Computed properties of Cu2InSn (Pmmn)

The starting structure is a calculated one from the Alexandria database (agm002335269).

How was it computed?
Our DFT code relaxed the cell in r2SCAN, with our DFT code's soft PAW datasets, plane waves to 500 eV, Gaussian smearing of 0.1 eV. A copy was also relaxed with PBEsol (our DFT code) and the machine-learned potential SevenNet-0.

Computing times, on virtual CPUs of a shared Intel Xeon server
Method | k-points | One run
r2SCAN (our DFT code) | 10×8×6 | 2.4 min on 1 CPU
r2SCAN (VASP) | 10×8×6 | not given
PBEsol (our DFT code) | 10×8×6 | 2.1 min on 1 CPU
rMS-RPBEl (VASP) | 10×8×6 | not given
r2SCAN+D3(BJ) (our DFT code) | 10×8×6 | 1.7 min on 1 CPU
HSE06 (our DFT code) | 10×8×6 | 73 s on 12 CPUs
HSE12s (our DFT code) | 10×8×6 | 82 s on 12 CPUs
SevenNet-0 | n/a | under 1 s on 1 CPU
One run is the wall time to compute the 8-atom cell from scratch, at fixed geometry with those k-points, plus any analysis of its bands, orbitals and charges, which differs between methods.

The density of states is a broadened average over interpolated bands, and can be 20% or more from the value at the Fermi level itself.

Where are the atoms?
The crystal is orthorhombic (Pmmn). Its primitive cell in POSCAR format:
Cu2InSn
1.0
4.1162 0 0.0466
0 5.0313 0
-0.0808 0 7.1332
Cu In Sn
4 2 2
Direct
0.25 0.0018 0.2446
0.75 0.9982 0.7554
0.75 0.5018 0.7554
0.25 0.4982 0.2446
0.75 0.25 0.4198
0.25 0.75 0.5802
0.25 0.25 0.9126
0.75 0.75 0.0874

What does the calculation predict?
Property | Method and value
Formation energy (eV/atom) | r2SCAN gives −0.002, PBEsol gives −0.024, SevenNet-0 gives −0.012
Volume per atom (Å³) | r2SCAN gives 18.47, PBEsol gives 18.15, SevenNet-0 gives 19.24
Bulk modulus (GPa) | PBEsol gives 92
Density of states at E_F (states/eV per atom) | r2SCAN gives 0.33, PBEsol gives 0.34
Shear modulus (GPa) | PBEsol gives 34
Debye temperature from elasticity (K) | PBEsol gives 259

It has no band gap in r2SCAN. It has none in HSE06 or HSE12s either.

What is known of its stability?
At 0 K, PBEsol finds no imaginary vibration at the zone centre, though SevenNet-0 finds almost no stiffness against one strain.